Relaxed structures: In2GaN3

In In2GaN3, every In atom was replaced by Al, Sc or Sb. Each began in the structure of In2GaN3, and the atoms and the lattice relaxed within its symmetry.

Sb2GaN3 (P3m1), unstable to distortion according to a learned potential, relaxed in PBEsol (VASP):
{"group": "P3m1", "cell": {"a": 3.237, "c": 22.164}, "sites": [["Ga", "1a", 0, 0, 0.5288], ["Ga", "1c", "2/3", "1/3", 0.6429], ["N", "1a", 0, 0, 0.3277], ["N", "1a", 0, 0, 0.623], ["N", "1a", 0, 0, 0.9341], ["N", "1c", "2/3", "1/3", 0.1329], ["N", "1c", "2/3", "1/3", 0.5113], ["N", "1c", "2/3", "1/3", 0.7361], ["Sb", "1a", 0, 0, 0.18], ["Sb", "1a", 0, 0, 0.7868], ["Sb", "1c", "2/3", "1/3", 0.3752], ["Sb", "1c", "2/3", "1/3", 0.9812]]}

Sc2GaN3 (P3m1), held on the lattice of In2GaN3, relaxed in PBEsol (VASP):
{"group": "P3m1", "cell": {"a": 3.417, "c": 16.749}, "sites": [["Ga", "1a", 0, 0, 0.5083], ["Ga", "1c", "2/3", "1/3", 0.6642], ["N", "1a", 0, 0, 0.2972], ["N", "1a", 0, 0, 0.6288], ["N", "1a", 0, 0, 0.9533], ["N", "1c", "2/3", "1/3", 0.1253], ["N", "1c", "2/3", "1/3", 0.4712], ["N", "1c", "2/3", "1/3", 0.7834], ["Sc", "1a", 0, 0, 0.1679], ["Sc", "1a", 0, 0, 0.8239], ["Sc", "1c", "2/3", "1/3", 0.3403], ["Sc", "1c", "2/3", "1/3", 0.9961]]}
